Monoclinic Nb2V2C3 from first principles

The starting structure is a calculated one from the Alexandria database (agm003305485).

Method
We optimised the atoms and lattice with plane-wave r2SCAN in our DFT code, keeping the symmetry. We then ran the hybrid HSE06 (our DFT code) on the result. For comparison we relaxed it with PBEsol (our DFT code) and the machine-learned potential PET-OMat-S.

Computing times, on virtual CPUs of a shared AMD EPYC server
Method | k-points | One run
r2SCAN (our DFT code) | 12×12×7 | 1.8 min on 1 CPU
r2SCAN (VASP) | 12×12×7 | not given
PBEsol (our DFT code) | 12×12×7 | 77 s on 1 CPU
r2SCAN+SOC (our DFT code) | 12×12×7 | 2 min on 2 CPUs
HSE06 (our DFT code) | 11×11×7 | 85 s on 8 CPUs
HSE03 (our DFT code) | 11×11×7 | 85 s on 8 CPUs
PET-OMat-S | n/a | under 1 s on 1 CPU
One run is the wall time to compute the 7-atom cell from scratch, at fixed geometry with those k-points, plus any analysis of its bands, orbitals and charges, which differs between methods.

The formation energy's elemental references include diamond-cubic C. HSE06 tends to make a metal's bands too wide and its moments too large, so a GGA is often nearer to measurement. The density of states is a broadened average over interpolated bands, and can be 20% or more from the value at the Fermi level itself.

Structure
The crystal is monoclinic, C2/m (No. 12), with a = 10.387 Å, b = 3.073 Å, c = 5.218 Å, β = 106.6°. Its sites are C 2a (0, 0, 0), 4i (0.2477, 0, 0.744); V 4i (0.1474, 0, 0.349); Nb 4i (0.3832, 0, 0.143).

Properties
Formation energy (eV/atom): r2SCAN gives −0.708, PBEsol gives −0.654, PET-OMat-S gives −0.575
Volume per atom (Å³): r2SCAN gives 11.40, PBEsol gives 11.18, PET-OMat-S gives 11.55
Bulk modulus (GPa): PBEsol gives 240, PET-OMat-S gives 220
Density of states at E_F (states/eV per atom): r2SCAN gives 0.50, HSE06 gives 0.39, PBEsol gives 0.52
Shear modulus (GPa): PBEsol gives 148, PET-OMat-S gives 134
Debye temperature from elasticity (K): PBEsol gives 685, PET-OMat-S gives 655
Highest phonon at Γ (cm⁻¹): PBEsol gives 721, PET-OMat-S gives 689

It has no band gap in r2SCAN, and the states at the Fermi level are mainly V d and Nb d. It has none in HSE06 or HSE03 either.

Stability
At 0 K, PBEsol finds no imaginary vibration at the zone centre.